Relaxed structures: HfMn2P2

Films of HfMn2P2 with (100) faces were cut to different thicknesses. Each has the bulk's composition, and bare surfaces. Indices refer to the conventional cell of the ordered crystal (I4/mmm). The in-plane lattice was held at the bulk's, and all atoms relaxed.

HfMn2P2 (I4/mmm), relaxed in PBEsol (GPAW):
{"group": "I4/mmm", "cell": {"a": 3.804, "c": 8.87}, "sites": [["Hf", "2a", 0, 0, 0], ["Mn", "4d", 0, 0.5, 0.25], ["P", "4e", 0, 0, 0.3717]]}

The (100) surface of HfMn2P2 (I4/mmm), 3.8 Å film, spin-polarized, relaxed in r2SCAN (our DFT code):
10
Lattice="8.8394 0 0 0 3.8194 0 0 0 14.897" pbc="T T F"
P 1.764 1.91 5.901
P 7.075 1.91 5.901
Hf 0 0 6.454
Mn 3.018 0 6.585
Mn 5.821 0 6.585
Mn 1.402 1.91 8.312
Mn 7.438 1.91 8.312
Hf 4.42 1.91 8.443
P 2.655 0 8.996
P 6.184 0 8.996

The (100) surface of HfMn2P2 (I4/mmm), 3.8 Å film, spin-polarized, relaxed in PBEsol (GPAW):
10
Lattice="8.8694 0 0 0 3.8041 0 0 0 14.897" pbc="T T F"
P 1.839 1.902 5.963
P 7.031 1.902 5.963
Hf 0 0 6.587
Mn 2.901 0 6.691
Mn 5.968 0 6.691
Mn 1.533 1.902 8.206
Mn 7.336 1.902 8.206
Hf 4.435 1.902 8.311
P 2.596 0 8.935
P 6.273 0 8.935

The (100) surface of HfMn2P2 (I4/mmm), 3.8 Å film, spin-polarized, relaxed in LDA (our DFT code):
10
Lattice="8.7994 0 0 0 3.7644 0 0 0 14.897" pbc="T T F"
P 1.841 1.882 6.009
P 6.959 1.882 6.009
Hf 0 0 6.633
Mn 2.86 0 6.698
Mn 5.939 0 6.698
Mn 1.54 1.882 8.199
Mn 7.26 1.882 8.199
Hf 4.4 1.882 8.264
P 2.559 0 8.888
P 6.24 0 8.888

The (100) surface of HfMn2P2 (I4/mmm), 5.7 Å film, spin-polarized, relaxed in r2SCAN (our DFT code):
15
Lattice="8.8394 0 0 0 3.8194 0 0 0 16.7941" pbc="T T F"
Mn 2.348 0 6.211
Mn 6.492 0 6.211
P 1.095 1.91 6.265
P 7.745 1.91 6.265
Hf 4.42 1.91 6.802
Hf 0 0 8.397
P 3.276 0 8.397
P 5.564 0 8.397
Mn 2.043 1.91 8.397
Mn 6.796 1.91 8.397
Hf 4.42 1.91 9.992
P 1.095 1.91 10.529
P 7.745 1.91 10.529
Mn 2.348 0 10.583
Mn 6.492 0 10.583

The (100) surface of HfMn2P2 (I4/mmm), 5.7 Å film, spin-polarized, relaxed in PBEsol (GPAW):
15
Lattice="8.8694 0 0 0 3.8041 0 0 0 16.7941" pbc="T T F"
P 1.145 1.902 6.392
P 7.724 1.902 6.392
Mn 2.247 0 6.475
Mn 6.623 0 6.475
Hf 4.435 1.902 6.79
Hf 0 0 8.397
P 3.249 0 8.397
P 5.62 0 8.397
Mn 2.151 1.902 8.397
Mn 6.718 1.902 8.397
Hf 4.435 1.902 10.004
Mn 2.247 0 10.319
Mn 6.623 0 10.319
P 1.145 1.902 10.402
P 7.724 1.902 10.402

The (100) surface of HfMn2P2 (I4/mmm), 5.7 Å film, spin-polarized, relaxed in LDA (our DFT code) (doubtful):
15
Lattice="8.7994 0 0 0 3.7644 0 0 0 16.7941" pbc="T T F"
P 1.147 1.882 6.424
P 7.653 1.882 6.424
Mn 2.237 0 6.514
Mn 6.562 0 6.514
Hf 4.4 1.882 6.805
Hf 0 0 8.397
P 3.206 0 8.397
P 5.594 0 8.397
Mn 2.121 1.882 8.397
Mn 6.679 1.882 8.397
Hf 4.4 1.882 9.989
Mn 2.237 0 10.28
Mn 6.562 0 10.28
P 1.147 1.882 10.37
P 7.653 1.882 10.37

The (100) surface of HfMn2P2 (I4/mmm), 7.6 Å film, spin-polarized, relaxed in r2SCAN (our DFT code) (doubtful):
20
Lattice="8.8394 0 0 0 3.8194 0 0 0 18.6911" pbc="T T F"
Mn 2.34 0 6.265
Mn 6.5 0 6.265
P 1.111 1.91 6.354
P 7.729 1.91 6.354
Hf 4.42 1.91 6.858
Hf 0 0 8.348
P 3.296 0 8.414
P 5.543 0 8.414
Mn 2.151 1.91 8.362
Mn 6.688 1.91 8.362
Mn 2.268 0 10.329
Mn 6.571 0 10.329
P 1.124 1.91 10.277
Hf 4.42 1.91 10.343
P 7.716 1.91 10.277
Hf 0 0 11.833
P 3.309 0 12.337
P 5.53 0 12.337
Mn 2.08 1.91 12.426
Mn 6.759 1.91 12.426

The (100) surface of HfMn2P2 (I4/mmm), 7.6 Å film, spin-polarized, relaxed in PBEsol (GPAW):
20
Lattice="8.8694 0 0 0 3.8041 0 0 0 18.6911" pbc="T T F"
P 1.148 1.902 6.391
P 7.722 1.902 6.391
Mn 2.279 0 6.466
Mn 6.591 0 6.466
Hf 4.435 1.902 6.799
Hf 0 0 8.385
P 3.288 0 8.417
P 5.582 0 8.417
Mn 2.194 1.902 8.38
Mn 6.675 1.902 8.38
Mn 2.24 0 10.311
Mn 6.629 0 10.311
P 1.147 1.902 10.274
Hf 4.435 1.902 10.306
P 7.722 1.902 10.274
Hf 0 0 11.892
Mn 2.156 1.902 12.225
Mn 6.713 1.902 12.225
P 3.287 0 12.3
P 5.582 0 12.3

The (100) surface of HfMn2P2 (I4/mmm), 7.6 Å film, spin-polarized, relaxed in LDA (our DFT code) (doubtful):
20
Lattice="8.7994 0 0 0 3.7644 0 0 0 18.6911" pbc="T T F"
P 1.15 1.882 6.436
P 7.65 1.882 6.436
Mn 2.257 0 6.516
Mn 6.542 0 6.516
Hf 4.4 1.882 6.814
Hf 0 0 8.393
P 3.251 0 8.416
P 5.548 0 8.416
Mn 2.175 1.882 8.397
Mn 6.625 1.882 8.397
Mn 2.225 0 10.294
Mn 6.574 0 10.294
P 1.149 1.882 10.275
Hf 4.4 1.882 10.298
P 7.651 1.882 10.275
Hf 0 0 11.877
Mn 2.143 1.882 12.175
Mn 6.657 1.882 12.175
P 3.25 0 12.255
P 5.549 0 12.255
